Relaxed structures: Na2Ti2Sb2O

Biaxial strain was applied to Na2Ti2Sb2O in the (110) plane. Positive strain is tensile. The atoms and the rest of the lattice relaxed, so that the only stress is the imposed one.

Na2Ti2Sb2O (I4/mmm), spin-polarized, relaxed in PBE (VASP):
{"group": "I4/mmm", "cell": {"a": 4.148, "c": 16.856}, "sites": [["Na", "4e", 0, 0, 0.3167], ["O", "2b", 0, 0, 0.5], ["Sb", "4e", 0, 0, 0.1206], ["Ti", "4c", 0, 0.5, 0]]}

Na2Ti2Sb2O (I4/mmm), +1.2% biaxial strain in the (110) plane, spin-polarized, relaxed in PBE (VASP):
{"group": "Fmmm", "cell": {"a": 5.812, "b": 5.937, "c": 17.058}, "sites": [["Na", "8i", 0, 0, 0.3168], ["O", "4b", 0, 0, 0.5], ["Sb", "8i", 0, 0, 0.1195], ["Ti", "8e", 0.25, 0.25, 0]]}

Na2Ti2Sb2O (I4/mmm), +2.4% biaxial strain in the (110) plane, spin-polarized, relaxed in PBE (VASP):
{"group": "Fmmm", "cell": {"a": 5.767, "b": 6.008, "c": 17.26}, "sites": [["Na", "8i", 0, 0, 0.3171], ["O", "4b", 0, 0, 0.5], ["Sb", "8i", 0, 0, 0.1184], ["Ti", "8e", 0.25, 0.25, 0]]}

Na2Ti2Sb2O (I4/mmm), +3.6% biaxial strain in the (110) plane, spin-polarized, relaxed in PBE (VASP):
{"group": "Fmmm", "cell": {"a": 5.712, "b": 6.078, "c": 17.463}, "sites": [["Na", "8i", 0, 0, 0.3173], ["O", "4b", 0, 0, 0.5], ["Sb", "8i", 0, 0, 0.1173], ["Ti", "8e", 0.25, 0.25, 0]]}

Na2Ti2Sb2O (I4/mmm), +3.6% biaxial strain in the (110) plane, other dimensions held, spin-polarized, relaxed in PBE (VASP):
{"group": "Fmmm", "cell": {"a": 5.867, "b": 6.078, "c": 17.463}, "sites": [["Na", "8i", 0, 0, 0.3205], ["O", "4b", 0, 0, 0.5], ["Sb", "8i", 0, 0, 0.1163], ["Ti", "8e", 0.25, 0.25, 0]]}
